Crystal record: HgCuTa2O6 (R32)

HgCuTa2O6 was modelled from LiCuTa2O6 (R32) by replacing Li by Hg.

The geometry is from PBEsol (VASP, 520 eV cutoff) under symmetry constraints. Values from the machine-learned potential MACE-MPA-0 follow a separate relaxation.

Computing times, on virtual CPUs of a shared server
Method | k-points | One run
PBEsol (VASP) | 7×7×7 | not given
SCAN (GPAW) | 7×7×7 | 6.3 min on 8 CPUs
MACE-MPA-0 | n/a | under 1 s on 1 CPU
One run is the wall time to compute the 10-atom cell from scratch, at fixed geometry with those k-points, plus any analysis of its bands, orbitals and charges, which differs between methods.

The density of states is a broadened average over interpolated bands, and can be 20% or more from the value at the Fermi level itself.

{"space_group": "R32 (No. 155, hexagonal axes)", "abc_angstrom": [5.368, 5.368, 14.241], "angles": [90, 90, 120], "sites": [["Hg", "3b", 0, 0, 0.5], ["O", "9d", 0, 0.3875, 0], ["O", "9e", 0, 0.5341, 0.5], ["Cu", "3a", 0, 0, 0], ["Ta", "6c", 0, 0, 0.2517]]}

Property | Method and value
Formation energy (eV/atom) | PBEsol gives −1.946, MACE-MPA-0 gives −2.016
Volume per atom (Å³) | PBEsol gives 11.85, MACE-MPA-0 gives 12.34
Bulk modulus (GPa) | MACE-MPA-0 gives 135
Density of states at E_F (states/eV per atom) | PBEsol gives 0.16

It has no band gap in PBEsol, and the states at the Fermi level are mainly Hg s and O p.

At 0 K, MACE-MPA-0 finds it unstable, with imaginary vibration in a supercell of 80 atoms (down to 47i cm⁻¹).